Relaxed structures: TiO2

In TiO2, every Ti atom was replaced by Ge, Sn or Hf. Each began in the structure of TiO2, and the atoms and the lattice relaxed within its symmetry.

TiO2 (Pbcn), relaxed in rev-vdW-DF2 (CP2K):
{"group": "Pbcn", "cell": {"a": 4.562, "b": 5.544, "c": 4.917}, "sites": [["O", "8d", 0.2299, 0.1169, 0.0796], ["Ti", "4c", 0, 0.177, 0.75]]}

GeO2 (Pbcn), relaxed in rev-vdW-DF2 (CP2K):
{"group": "Pbcn", "cell": {"a": 4.375, "b": 5.437, "c": 4.862}, "sites": [["Ge", "4c", 0, 0.1608, 0.75], ["O", "8d", 0.2336, 0.1101, 0.0775]]}

SnO2 (Pbcn), relaxed in r2SCAN (our DFT code):
{"group": "Pbcn", "cell": {"a": 4.732, "b": 5.743, "c": 5.238}, "sites": [["O", "8d", 0.2298, 0.1076, 0.0788], ["Sn", "4c", 0, 0.1652, 0.75]]}

SnO2 (Pbcn), relaxed in rev-vdW-DF2 (CP2K):
{"group": "Pbcn", "cell": {"a": 4.818, "b": 5.844, "c": 5.335}, "sites": [["O", "8d", 0.2318, 0.102, 0.0753], ["Sn", "4c", 0, 0.1723, 0.75]]}

HfO2 (Pbcn), relaxed in r2SCAN (our DFT code):
{"group": "Pbcn", "cell": {"a": 4.903, "b": 5.742, "c": 5.223}, "sites": [["Hf", "4c", 0, 0.1779, 0.75], ["O", "8d", 0.2253, 0.1072, 0.0778]]}

HfO2 (Pbcn), relaxed in rev-vdW-DF2 (CP2K):
{"group": "Pbcn", "cell": {"a": 4.892, "b": 5.701, "c": 5.199}, "sites": [["Hf", "4c", 0, 0.1803, 0.75], ["O", "8d", 0.2265, 0.1046, 0.0754]]}

HfO2 (Pbcn), held on the lattice of TiO2, relaxed in r2SCAN (our DFT code):
{"group": "Pbcn", "cell": {"a": 4.546, "b": 5.513, "c": 4.894}, "sites": [["Hf", "4c", 0, 0.2132, 0.75], ["O", "8d", 0.2459, 0.0657, 0.0406]]}

HfO2 (Pbcn), held on the lattice of TiO2, relaxed in PBEsol (our DFT code):
{"group": "Pbcn", "cell": {"a": 4.538, "b": 5.495, "c": 4.879}, "sites": [["Hf", "4c", 0, 0.2194, 0.75], ["O", "8d", 0.2473, 0.0607, 0.0334]]}

HfO2 (Pbcn), held on the lattice of TiO2, relaxed in rev-vdW-DF2 (CP2K):
{"group": "Pbcn", "cell": {"a": 4.562, "b": 5.545, "c": 4.917}, "sites": [["Hf", "4c", 0, 0.2025, 0.75], ["O", "8d", 0.2441, 0.0737, 0.0512]]}
